Relaxed structures: Mg2PtAg

One point defect at a time was put into Mg2PtAg: Mg vacancy; Pt vacancy. The perfect cell has 32 atoms. Its lattice was held, and the atoms relaxed.

A neutral Mg vacancy in Mg2PtAg (P4/mmm), 32-atom cell, relaxed in PBEsol (VASP):
{"group": "I4mm", "cell": {"a": 8.647, "c": 14.159}, "sites": [["Ag", "8d", 0, 0.2458, 0.9998], ["Ag", "8d", 0, 0.2554, 0.502], ["Mg", "2a", 0, 0, 0.3712], ["Mg", "2a", 0, 0, 0.63], ["Mg", "2a", 0, 0, 0.8642], ["Mg", "4b", 0, 0.5, 0.137], ["Mg", "4b", 0, 0.5, 0.3617], ["Mg", "8c", 0.2418, 0.2418, 0.1346], ["Mg", "8c", 0.2488, 0.2488, 0.8653], ["Pt", "8d", 0, 0.2436, 0.2523], ["Pt", "8d", 0, 0.2475, 0.7466]]}

A neutral Pt vacancy in Mg2PtAg (P4/mmm), 32-atom cell, relaxed in PBEsol (VASP):
{"group": "I4/mmm", "cell": {"a": 8.647, "c": 14.159}, "sites": [["Ag", "4d", 0, 0.5, 0.25], ["Ag", "4e", 0, 0, 0.2479], ["Ag", "8f", 0.25, 0.25, 0.25], ["Mg", "16n", 0, 0.2456, 0.1112], ["Mg", "16n", 0, 0.25, 0.383], ["Pt", "2b", 0, 0, 0.5], ["Pt", "4c", 0, 0.5, 0], ["Pt", "8h", 0.2459, 0.2459, 0.5]]}
